Relaxed structures: ZnTe

In ZnTe, a fraction x of the Zn atoms was replaced by Be. Every composition used one cell of 8 atoms with 4 of these sites, and the atoms and the lattice relaxed.

BeZnTe2 (P-4m2), relaxed in PBEsol (VASP):
{"group": "P-4m2", "cell": {"a": 4.119, "c": 5.88}, "sites": [["Be", "1d", 0, 0, 0.5], ["Te", "2g", 0, 0.5, 0.2712], ["Zn", "1b", 0.5, 0.5, 0]]}

BeZnTe2 (P-4m2), relaxed in PBE (GPAW):
{"group": "P-4m2", "cell": {"a": 4.17, "c": 5.963}, "sites": [["Be", "1d", 0, 0, 0.5], ["Te", "2g", 0, 0.5, 0.2721], ["Zn", "1b", 0.5, 0.5, 0]]}

Be3ZnTe4 (P-43m), relaxed in PBEsol (VASP):
{"group": "P-43m", "cell": {"a": 5.73}, "sites": [["Be", "3c", 0, 0.5, 0.5], ["Te", "4e", 0.2601, 0.2601, 0.7399], ["Zn", "1a", 0, 0, 0]]}
